Relaxed structures: Y2ZnAl3

One point defect at a time was put into Y2ZnAl3: Zn vacancy; Y vacancy (next to 8 Al, 2 Y and 4 Zn). The perfect cell has 36 atoms. Its lattice was held, and the atoms relaxed.

Y2ZnAl3 (Fmmm), relaxed in r2SCAN (VASP):
{"group": "Fmmm", "cell": {"a": 7.195, "b": 8.958, "c": 15.506}, "sites": [["Al", "8i", 0, 0, 0.3316], ["Al", "16m", 0, 0.2477, 0.0843], ["Y", "8f", 0.25, 0.25, 0.25], ["Y", "8g", 0.2493, 0, 0], ["Zn", "8i", 0, 0, 0.1669]]}

Y2ZnAl3 (Fmmm), relaxed in PBEsol (Quantum ESPRESSO):
{"group": "Fmmm", "cell": {"a": 7.027, "b": 8.929, "c": 15.46}, "sites": [["Al", "8i", 0, 0, 0.3313], ["Al", "16m", 0, 0.2474, 0.0844], ["Y", "8f", 0.25, 0.25, 0.25], ["Y", "8g", 0.2491, 0, 0], ["Zn", "8i", 0, 0, 0.1668]]}

A neutral Zn vacancy in Y2ZnAl3 (Fmmm), 36-atom cell, relaxed in r2SCAN (VASP):
{"group": "Fmm2", "cell": {"a": 8.958, "b": 21.585, "c": 15.506}, "sites": [["Al", "4a", 0, 0, 0.0008], ["Al", "4a", 0, 0, 0.6613], ["Al", "8c", 0, 0.165, 0.165], ["Al", "8c", 0, 0.1739, 0.5012], ["Al", "8d", 0.2432, 0, 0.4195], ["Al", "8d", 0.2498, 0, 0.2495], ["Al", "16e", 0.2486, 0.1655, 0.7493], ["Al", "16e", 0.2491, 0.1642, 0.9179], ["Y", "8b", 0.25, 0.25, 0.0858], ["Y", "8c", 0, 0.082, 0.3341], ["Y", "8c", 0, 0.0827, 0.8334], ["Y", "8c", 0, 0.2489, 0.831], ["Y", "16e", 0.2494, 0.0831, 0.583], ["Zn", "4a", 0, 0, 0.1662], ["Zn", "8c", 0, 0.1635, 0.6657], ["Zn", "8c", 0, 0.1697, 0.0001]]}

A neutral Zn vacancy in Y2ZnAl3 (Fmmm), 36-atom cell, relaxed in PBEsol (Quantum ESPRESSO):
{"group": "Fmm2", "cell": {"a": 8.929, "b": 21.081, "c": 15.46}, "sites": [["Al", "4a", 0, 0, 0.001], ["Al", "4a", 0, 0, 0.6605], ["Al", "8c", 0, 0.1645, 0.1646], ["Al", "8c", 0, 0.175, 0.5015], ["Al", "8d", 0.242, 0, 0.4198], ["Al", "8d", 0.2494, 0, 0.2494], ["Al", "16e", 0.2483, 0.1653, 0.7493], ["Al", "16e", 0.2485, 0.1646, 0.9181], ["Y", "8b", 0.25, 0.25, 0.0862], ["Y", "8c", 0, 0.0821, 0.3344], ["Y", "8c", 0, 0.0828, 0.8336], ["Y", "8c", 0, 0.2488, 0.8305], ["Y", "16e", 0.2491, 0.0832, 0.5827], ["Zn", "4a", 0, 0, 0.1664], ["Zn", "8c", 0, 0.1627, 0.6658], ["Zn", "8c", 0, 0.1712, 0]]}

A neutral Y vacancy (next to 8 Al, 2 Y and 4 Zn) in Y2ZnAl3 (Fmmm), 36-atom cell, relaxed in r2SCAN (VASP):
{"group": "F222", "cell": {"a": 8.958, "b": 15.506, "c": 21.585}, "sites": [["Al", "8f", 0, 0.1678, 0.5], ["Al", "16k", 0.0011, 0.1697, 0.8332], ["Al", "16k", 0.2467, 0.0894, 0.6792], ["Al", "16k", 0.2478, 0.0835, 0.0032], ["Al", "16k", 0.25, 0.083, 0.3314], ["Y", "4c", 0.25, 0.25, 0.25], ["Y", "8g", 0, 0, 0.0854], ["Y", "8g", 0, 0, 0.2503], ["Y", "8g", 0, 0, 0.4136], ["Y", "8h", 0.25, 0.25, 0.0843], ["Y", "8h", 0.25, 0.25, 0.585], ["Zn", "8f", 0, 0.1662, 0], ["Zn", "16k", 0.002, 0.1666, 0.3362]]}

A neutral Y vacancy (next to 8 Al, 2 Y and 4 Zn) in Y2ZnAl3 (Fmmm), 36-atom cell, relaxed in PBEsol (Quantum ESPRESSO):
{"group": "F222", "cell": {"a": 8.929, "b": 15.46, "c": 21.081}, "sites": [["Al", "8f", 0, 0.1681, 0.5], ["Al", "16k", 0.0012, 0.1699, 0.8332], ["Al", "16k", 0.2463, 0.0889, 0.6779], ["Al", "16k", 0.2472, 0.0838, 0.0031], ["Al", "16k", 0.2497, 0.0831, 0.3323], ["Y", "4c", 0.25, 0.25, 0.25], ["Y", "8g", 0, 0, 0.0851], ["Y", "8g", 0, 0, 0.2504], ["Y", "8g", 0, 0, 0.4141], ["Y", "8h", 0.25, 0.25, 0.084], ["Y", "8h", 0.25, 0.25, 0.5849], ["Zn", "8f", 0, 0.1664, 0], ["Zn", "16k", 0.0023, 0.1664, 0.337]]}
